Relaxed structures: YCl3

In YCl3, every Cl atom was replaced by F, Br or I. Each began in the structure of YCl3, and the atoms and the lattice relaxed within its symmetry.

YCl3 (C2/m), relaxed in PBE+D3(BJ) (GPAW):
{"group": "C2/m", "cell": {"a": 6.841, "b": 11.797, "c": 6.347, "beta": 110.99}, "sites": [["Cl", "4i", 0.2204, 0, 0.2526], ["Cl", "8j", 0.241, 0.1776, 0.7559], ["Y", "4g", 0, 0.1664, 0]]}

YF3 (Immm), relaxed in PBE+D3(BJ) (GPAW):
{"group": "Immm", "cell": {"a": 3.915, "b": 5.462, "c": 11.111}, "sites": [["F", "4g", 0, 0.228, 0], ["F", "8l", 0, 0.2716, 0.321], ["Y", "4i", 0, 0, 0.1609]]}

YBr3 (C2/m), relaxed in PBE+D3(BJ) (GPAW):
{"group": "C2/m", "cell": {"a": 7.064, "b": 12.203, "c": 6.802, "beta": 110.2}, "sites": [["Br", "4i", 0.2312, 0, 0.2532], ["Br", "8j", 0.2441, 0.1737, 0.7529], ["Y", "4g", 0, 0.1665, 0]]}

YI3 (C2/m), relaxed in PBE+D3(BJ) (GPAW):
{"group": "C2/m", "cell": {"a": 7.442, "b": 12.879, "c": 7.385, "beta": 109.58}, "sites": [["I", "4i", 0.243, 0, 0.2543], ["I", "8j", 0.247, 0.1695, 0.749], ["Y", "4g", 0, 0.1667, 0]]}

YBr3 (C2/m), held on the lattice of YCl3, relaxed in PBE+D3(BJ) (GPAW):
{"group": "C2/m", "cell": {"a": 6.842, "b": 11.797, "c": 6.347, "beta": 110.99}, "sites": [["Br", "4i", 0.2447, 0.5, 0.7355], ["Br", "8j", 0.2481, 0.1647, 0.7395], ["Y", "4g", 0, 0.1667, 0]]}
